PtNi3Al4 (R3)

PtNi3Al4 was built from PtNi3Ga4 (R3) by replacing Ga by Al.

Method
PBE: plane-wave DFT (VASP), gave the structure
MACE-MPA-0: machine-learned potential, relaxed for itself

Computing times, on virtual CPUs of a shared server
Method | k-points | One run
PBE (VASP) | 8×8×8 | 1.8 min on 1 CPU
MACE-MPA-0 | n/a | under 1 s on 1 CPU
One run is the wall time to compute the 8-atom cell from scratch, at fixed geometry with those k-points, plus any analysis of its bands, orbitals and charges, which differs between methods.

The density of states is a broadened average over interpolated bands, and can be 20% or more from the value at the Fermi level itself. The properties listed below are for a state with no moment on Ni.

Properties
Formation energy (eV/atom): PBE gives −0.740, MACE-MPA-0 gives −0.731
Volume per atom (Å³): PBE gives 13.07, MACE-MPA-0 gives 13.00
Bulk modulus (GPa): MACE-MPA-0 gives 165
Density of states at E_F (states/eV per atom): PBE gives 0.27

It has no band gap in PBE, and the states at the Fermi level are mainly Ni d.

Stability
At 0 K, MACE-MPA-0 finds no imaginary vibration in a supercell of 64 atoms.

Structure
{"space_group": "R3 (No. 146, hexagonal axes)", "abc_angstrom": [6.651, 6.651, 8.188], "angles": [90, 90, 120], "sites": [["Ni", "9b", 0.6376, 0.071, 0.2159], ["Al", "3a", 0, 0, 0.6635], ["Al", "9b", 0.0337, 0.265, 0.1109], ["Pt", "3a", 0, 0, 0.356]]}